Relaxed structures: In4SeS3

Shear strain was applied to In4SeS3 between [001] and [010]. The strain is the decrease of the right angle between them, in hundredths of a radian. Indices refer to the conventional cell of the ordered crystal (Pm). Only the atoms relaxed in the strained cells.

In4SeS3 (Pm), relaxed in PBEsol (GPAW):
{"group": "Pm", "cell": {"a": 4.395, "b": 3.985, "c": 10.767, "beta": 90.3}, "sites": [["In", "1a", 0.1207, 0, 0.1213], ["In", "1a", 0.8709, 0, 0.8853], ["In", "1b", 0.4057, 0.5, 0.6195], ["In", "1b", 0.6217, 0.5, 0.3774], ["S", "1a", 0.9873, 0, 0.3477], ["S", "1b", 0.4844, 0.5, 0.1504], ["S", "1b", 0.5078, 0.5, 0.8509], ["Se", "1a", 0.0016, 0, 0.6475]]}

In4SeS3 (Pm), +1.2% shear strain between [001] and [010], relaxed in PBEsol (GPAW):
8
Lattice="-0.024 -0.0001 -4.3951 0.0239 3.9846 0 10.7669 0.0646 -0.0025" pbc="T T T"
S 3.744 4.002 -4.341
In 9.535 4.031 -3.829
In 4.06 2.009 -2.734
S 9.161 2.04 -2.233
S 1.62 2.009 -2.131
In 6.672 2.041 -1.784
In 1.303 0.018 -0.532
Se 6.972 0.047 -0.008

In4SeS3 (Pm), +1.2% shear strain between [001] and [010], relaxed in PBE (VASP) (doubtful: it relaxed to a cell whose proportions differ from the given one's by over 8%):
8
Lattice="-0.0396 -0.0002 -4.906 0.024 4.0449 0.0001 10.8014 0.0656 0.0355" pbc="T T T"
S 3.684 4.062 -4.613
In 9.537 4.093 -4.259
In 4.07 2.039 -3.055
S 9.128 2.071 -2.695
S 1.688 2.039 -2.148
In 6.692 2.071 -1.933
In 1.317 0.017 -0.587
Se 7.027 0.048 -0.191

In4SeS3 (Pm), +2.4% shear strain between [001] and [010], relaxed in PBEsol (GPAW):
8
Lattice="-0.024 -0.0003 -4.3951 0.0478 3.9846 0 10.7669 0.1292 -0.0025" pbc="T T T"
S 3.768 4.02 -4.341
In 9.559 4.077 -3.829
In 4.072 2.026 -2.734
S 9.173 2.087 -2.233
S 1.632 2.026 -2.13
In 6.684 2.089 -1.784
In 1.303 0.036 -0.531
Se 6.972 0.093 -0.008

In4SeS3 (Pm), +2.4% shear strain between [001] and [010], relaxed in PBE (VASP) (doubtful: it relaxed to a cell whose proportions differ from the given one's by over 8%):
8
Lattice="-0.0396 -0.0003 -4.906 0.048 4.0449 0.0002 10.8014 0.1311 0.0355" pbc="T T T"
S 3.708 4.078 -4.614
In 9.561 4.143 -4.258
In 4.083 2.055 -3.056
S 9.14 2.121 -2.694
S 1.7 2.055 -2.149
In 6.703 2.12 -1.932
In 1.317 0.033 -0.588
Se 7.027 0.097 -0.19

In4SeS3 (Pm), +3.6% shear strain between [001] and [010], relaxed in PBEsol (GPAW):
8
Lattice="-0.024 -0.0004 -4.3951 0.0717 3.9846 0 10.7669 0.1938 -0.0025" pbc="T T T"
S 3.792 4.038 -4.341
In 9.584 4.123 -3.828
In 4.085 2.043 -2.735
S 9.185 2.134 -2.233
S 1.644 2.043 -2.13
In 6.695 2.138 -1.783
In 1.302 0.055 -0.532
Se 6.972 0.139 -0.008

In4SeS3 (Pm), +3.6% shear strain between [001] and [010], relaxed in PBE (VASP) (doubtful: it relaxed to a cell whose proportions differ from the given one's by over 8%):
8
Lattice="-0.0396 -0.0005 -4.906 0.072 4.0449 0.0002 10.8014 0.1967 0.0355" pbc="T T T"
S 3.732 4.097 -4.615
In 9.586 4.191 -4.257
In 4.095 2.074 -3.056
S 9.152 2.168 -2.693
S 1.712 2.073 -2.15
In 6.715 2.166 -1.931
In 1.316 0.051 -0.589
Se 7.027 0.143 -0.189
